Crystal record: KAlSi (P-6m2)

This crystal was derived from KGaSi (P-6m2) by replacing Ga by Al.

How was it computed?
We optimised the atoms and lattice with plane-wave r2SCAN in VASP, keeping the symmetry. We then ran the hybrid HSE06 (VASP) on the result.

Computing times, on virtual CPUs of a shared Intel Xeon server
Method | k-points | One run
r2SCAN (VASP) | 11×11×7 | 76 s on 1 CPU
r2SCAN+D4 (VASP) | 11×11×7 | 85 s on 1 CPU
HSE06 (VASP) | 10×10×6 | 3.4 min on 4 CPUs
r2SCAN0 (VASP) | 6×6×4 | 2.2 min on 2 CPUs
RPA@r2SCAN (VASP) | n/a | 51 min on 8 CPUs
One run is the wall time to compute the 3-atom cell from scratch, at fixed geometry with those k-points, plus any analysis of its bands, orbitals and charges, which differs between methods. HSE06 (VASP) takes its exact exchange from every second k-point along each axis. The RPA's time for a cell covers about twenty starts of its program, on the primitive cell and several k-meshes, which count as one run.

The HSE06 k-mesh misses a band edge, which was reached by a step of 0.11 eV along the r2SCAN bands. A mobility here is the drift mobility that phonons alone allow, with no impurities, defects or alloy disorder; a Hall mobility can be 0.6 to 2 times that. It is from the Boltzmann equation at the r2SCAN geometry, with bands fitted to a separate HSE06 run and spin–orbit coupling added. The phonons and couplings are PBEsol's, as the program for them takes no meta-GGA. The phonons are adjusted to match the speeds of sound and zone-centre vibrations of r2SCAN (VASP), and PBEsol's permittivity is lowered by a rule tuned to measured ones. In tests with r2SCAN the mobility was 0.7 to 1.2 times the highest measured one for the purest crystals (Si, Ge, GaAs and InP). Across 33 crystals this ratio was typically 1.3, as it was with PBEsol, and between 0.8 and 5 in four cases out of five. A change of under about 10% can be numerical. For electrons, two kinds of valley lie so close in energy that HSE06's usual error could change the mobility greatly.

What does the calculation predict?
Property | r2SCAN | HSE06
Band gap (eV) | 0.44 | 0.61
Formation energy (eV/atom) | −0.102 | n/a
Volume per atom (Å³) | 28.36 | n/a
Electron mobility at 300 K (mean over directions), in cm²/(V s) | 221 | n/a

In r2SCAN the gap is indirect; the valence edge is mainly Si p. GAM in the program VASP disagrees on the formation energy, giving 0.415 eV/atom. r2SCAN0 typically makes a semiconductor's gap 0.7 eV too wide. The hybrid r2SCAN0 in the program VASP disagrees on the band gap, giving 1.27 eV.

What is known of its stability?
At 0 K, r2SCAN finds no imaginary vibration at the zone centre. The RPA's numerical error is about 5 meV per atom in a crystal with a clear gap and 15 in one without, or at times three times that, so it doesn't resolve smaller differences. In RPA@r2SCAN (VASP), at the r2SCAN geometry, this crystal's formation energy from the elements is −0.111 eV/atom.

Where are the atoms?
{"space_group": "P-6m2 (No. 187)", "abc_angstrom": [4.224, 4.224, 5.507], "angles": [90, 90, 120], "sites": [["Si", "1f", 0.6667, 0.3333, 0.5], ["K", "1a", 0, 0, 0], ["Al", "1d", 0.3333, 0.6667, 0.5]]}